Crystal record: SnMnCrO6 (P312)

This crystal was built from TiMn2O6 (P-31m) by replacing 50% of the Mn by Cr in an ordered pattern, then replacing Ti by Sn.

r2SCAN: meta-GGA DFT (VASP), gave the structure
PBEsol: plane-wave DFT (VASP), relaxed for itself
MACE-MPA-0: machine-learned potential, relaxed for itself

Computing times, on virtual CPUs of a shared Intel Xeon server
Method | k-points | One run
r2SCAN (VASP) | 7×7×7 | not given
r2SCAN (GPAW) | 7×7×7 | 7.5 min on 8 CPUs
PBEsol (VASP) | 7×7×7 | not given
SCAN+rVV10 (VASP) | 7×7×7 | not given
HSE06 (VASP) | 4×4×4 | not given
MACE-MPA-0 | n/a | under 1 s on 1 CPU
PBEsol+DMFT (w2dynamics) | 10×10×10 | not given
One run is the wall time to compute the 9-atom cell from scratch, at fixed geometry with those k-points, plus any analysis of its bands, orbitals and charges, which differs between methods. DMFT's k-points and times are for primitive cells, which can have fewer atoms, and one run covers its bands and all the iterations of its loop.

r2SCAN often misses the gap of magnetic compounds like this one. The formation energy's elemental references include antiferromagnetic fcc Mn. The density of states is a broadened average over interpolated bands, and can be 20% or more from the value at the Fermi level itself. The spins were started parallel, and another order may lie lower.

data_SnMnCrO6
_symmetry_space_group_name_H-M 'P312'
_symmetry_Int_Tables_number 149
_cell_length_a 4.889
_cell_length_b 4.889
_cell_length_c 4.421
_cell_angle_alpha 90
_cell_angle_beta 90
_cell_angle_gamma 120
loop_
_atom_site_label
_atom_site_fract_x
_atom_site_fract_y
_atom_site_fract_z
O1 0.3531 0.0027 0.2339
Sn1 0 0 0.5
Cr1 0.3333 0.6667 0
Mn1 0.6667 0.3333 0

Property | r2SCAN | PBEsol | MACE-MPA-0
Formation energy (eV/atom) | −1.975 | −1.798 | n/a
Spin moment per atom (μB) | 0.56 | 0.56 | n/a
Volume per atom (Å³) | 10.17 | 10.11 | 10.63
Bulk modulus (GPa) | n/a | n/a | 173
Density of states at E_F (states/eV per atom) | 0.34 | 0.50 | n/a

It has no band gap in r2SCAN, and the states at the Fermi level are mainly Cr d and O p. Dynamical mean-field theory (PBEsol+DMFT in w2dynamics; U = 5.7 eV and J = 0.7 eV on Cr d; U = 6.8 eV and J = 0.76 eV on Mn d; a static U of 8 eV on O p) describes the paramagnet at 600 K. Such results depend on U and J, and some true Mott insulators stay metals. The paramagnet is a bad metal with frozen moments, and no quasiparticles at the Fermi level. It has unscreened d moments of up to 2.9 μB.

At 0 K, MACE-MPA-0 finds no imaginary vibration in a supercell of 72 atoms.